Crystal record: Mn2Co3Sn (Cmmm)

This crystal was modelled from Mn2Co3Al (Cmmm) by replacing Al by Sn.

The geometry is from PBEsol (VASP, 500 eV cutoff) under symmetry constraints. Values from the machine-learned potential PET-OMat-S and r2SCAN (VASP) follow a separate relaxation.

Computing times, on virtual CPUs of a shared Intel Xeon server
Method | k-points | One run
PBEsol (VASP) | 11×11×14 | not given
r2SCAN (VASP) | 11×11×14 | not given
PET-OMat-S | n/a | under 1 s on 1 CPU
PBEsol+DMFT (w2dynamics) | 14×10×10 | 14 min on 8 CPUs
One run is the wall time to compute the 6-atom cell from scratch, at fixed geometry with those k-points, plus any analysis of its bands, orbitals and charges, which differs between methods. DMFT's k-points and times are for primitive cells, which can have fewer atoms, and one run covers its bands and all the iterations of its loop.

The formation energy's elemental references include antiferromagnetic fcc Mn. The density of states is a broadened average over interpolated bands, and can be 20% or more from the value at the Fermi level itself. Bulk Mn2Co3Sn was computed with parallel spins. At its relaxed geometry under PBEsol, one antiparallel start ends about 55 meV per magnetic atom higher, and no other order was tried.

Orthorhombic, Cmmm (No. 65), with a = 4.060 Å, b = 12.145 Å, c = 3.001 Å
Sn 2a (0, 0, 0)
Mn 4i (0, 0.3315, 0)
Co 2c (0, 1/2, 1/2), 4j (0, 0.1749, 1/2)

Property | Method and value
Formation energy (eV/atom) | PBEsol gives −0.010, PET-OMat-S gives −0.035
Spin moment per atom (μB) | PBEsol gives 1.50, r2SCAN gives 1.54
Volume per atom (Å³) | PBEsol gives 12.33, PET-OMat-S gives 12.82, r2SCAN gives 12.73
Bulk modulus (GPa) | PET-OMat-S gives 166
Density of states at E_F (states/eV per atom) | PBEsol gives 0.48, r2SCAN gives 0.66

It has no band gap in PBEsol, and the states at the Fermi level are mainly Co d and Mn d. Dynamical mean-field theory (PBEsol+DMFT in w2dynamics; U = 7.3 eV and J = 0.88 eV on Co d; U = 6 eV and J = 0.76 eV on Mn d) describes the paramagnet at 600 K. Such results depend on U and J. The paramagnet is a bad metal, in which d electrons of Mn scatter too strongly to form quasiparticles, so it has no mass enhancement. It has unscreened d moments of up to 3.4 μB.

At 0 K, PET-OMat-S finds no imaginary vibration in a supercell of 12 atoms.